Ru2WN3 (P3m1)

Ru2WN3 was built from Nb2WN3 (P3m1; itself made from NbN by substitution) by replacing Nb by Ru.

We optimised the atoms and lattice with plane-wave PBEsol, keeping the symmetry. For comparison we relaxed it with the machine-learned potential PET-OMat-S and r2SCAN.

Computing times, on virtual CPUs of a shared Intel Xeon (Granite Rapids) server
Method | k-points | One run
PBEsol | 12×12×2 | 2.3 min on 1 CPU
r2SCAN | 12×12×2 | 73 s on 1 CPU
PET-OMat-S | n/a | under 1 s on 1 CPU
One run is the wall time to compute the 12-atom cell from scratch, at fixed geometry with those k-points, plus any analysis of its bands, orbitals and charges, which differs between methods.

The density of states is a broadened average over interpolated bands, and can be 20% or more from the value at the Fermi level itself.

The crystal is trigonal (P3m1). Its primitive cell in extended XYZ format, in Å:
12
Lattice="2.8088 0 0 -1.4044 2.4325 0 0 0 19.2192" pbc="T T T"
N 0 1.622 2.227
N 1.404 0.811 5.383
N 0 1.622 8.615
N 1.404 0.811 11.917
N 0 1.622 15.092
N 1.404 0.811 18.268
Ru 0 1.622 0.204
Ru 1.404 0.811 3.37
Ru 0 1.622 13.077
Ru 1.404 0.811 16.25
W 0 1.622 6.62
W 1.404 0.811 9.873

Property | Method and value
Formation energy (eV/atom) | PBEsol gives 0.139, PET-OMat-S gives 0.149, r2SCAN gives 0.189
Volume per atom (Å³) | PBEsol gives 10.94, PET-OMat-S gives 11.41, r2SCAN gives 11.40
Bulk modulus (GPa) | PET-OMat-S gives 253
Density of states within 0.4 eV of E_F (states/eV per atom) | PBEsol gives 0.60, r2SCAN gives 0.55

It has no band gap in PBEsol.

At 0 K, PET-OMat-S finds no imaginary vibration in a supercell of 48 atoms. In PBEsol it is unstable against its elements.